Crystal record: K2CuAgHf2Se6 (Amm2)

This crystal was modelled from KCuHfS3 (Cmcm) by replacing 50% of the Cu by Ag in an ordered pattern, then replacing S by Se.

How was it computed?
The geometry is from r2SCAN (VASP, 520 eV cutoff) under symmetry constraints. Single-point runs followed with the hybrid HSE06 (VASP). Values from PBEsol (GPAW) follow a separate relaxation.

Computing times, on virtual CPUs of a shared Intel Xeon server
Method | k-points | One run
r2SCAN (VASP) | 7×7×3 | not given
PBEsol (GPAW) | 7×7×3 | 3.7 min on 8 CPUs
SCAN (GPAW) | 7×7×3 | 13 min on 8 CPUs
HSE06 (VASP) | 4×4×2 | not given
One run is the wall time to compute the 12-atom cell from scratch, at fixed geometry with those k-points, plus any analysis of its bands, orbitals and charges, which differs between methods.

Optical values are for the mean permittivity over polarisations, from direct transitions, broadened by 0.1 eV or more, and lack excitons, local fields and phonons. They have a k-mesh of their own (10×10×4), which can leave them a few per cent off. For HSE06 they come from the transitions of r2SCAN, all moved by the difference between the direct gaps, which can jump by a few tenths of an eV where that gap changes its k-point or its bands. The onset of absorption is not the band gap. In tests on known crystals, it was typically 23% too low in PBEsol and 8% too low in r2SCAN, but 9% too high with the hybrid HSE06. In tests on transparent crystals, the index at 589 nm was typically 11% too high in PBEsol and 6% too high in r2SCAN, and 3 or 4% off with the hybrid HSE06.

Where are the atoms?
{"space_group": "Amm2 (No. 38)", "abc_angstrom": [10.303, 3.906, 14.723], "angles": [90, 90, 90], "sites": [["Se", "2b", 0.5, 0, 0.9283], ["Se", "2a", 0, 0, 0.0614], ["Se", "4c", 0.1994, 0, 0.3776], ["Se", "4c", 0.2815, 0, 0.6254], ["K", "2b", 0.5, 0, 0.2502], ["K", "2a", 0, 0, 0.7481], ["Ag", "2b", 0.5, 0, 0.5457], ["Cu", "2a", 0, 0, 0.4627], ["Hf", "4c", 0.2476, 0, 0.9988]]}

What does the calculation predict?
Property | r2SCAN | HSE06 | PBEsol
Band gap (eV) | 0.72 | 1.22 | 0.31
Formation energy (eV/atom) | −1.248 | n/a | −1.068
Volume per atom (Å³) | 24.69 | n/a | 23.88
Onset of strong absorption (10 per μm), in eV | 2.16 | 2.61 | 1.86
Reflectance at 589 nm (%) | 31.5 | 26.6 | 37.3
Refractive index at 589 nm | 3.52 | 3.11 | 3.83

In r2SCAN the gap is direct; the valence edge is mainly Se p and Cu d; the conduction edge is mainly Hf d.

What is known of its stability?
At 0 K, the machine-learned potential SevenNet-0 finds no imaginary vibration in a supercell of 24 atoms.